Relaxed structures: TaNbSi2

In TaNbSi2, every Nb atom was replaced by Ti, V, Zr or Hf. Each began in the structure of TaNbSi2, and the atoms and the lattice relaxed within its symmetry.

TaZrSi2 (R-3m), held on the lattice of TaNbSi2, relaxed in PBEsol:
{"group": "R-3m", "cell": {"a": 3.608, "c": 17.651}, "sites": [["Si", "6c", 0, 0, 0.2461], ["Ta", "3b", 0, 0, 0.5], ["Zr", "3a", 0, 0, 0]]}
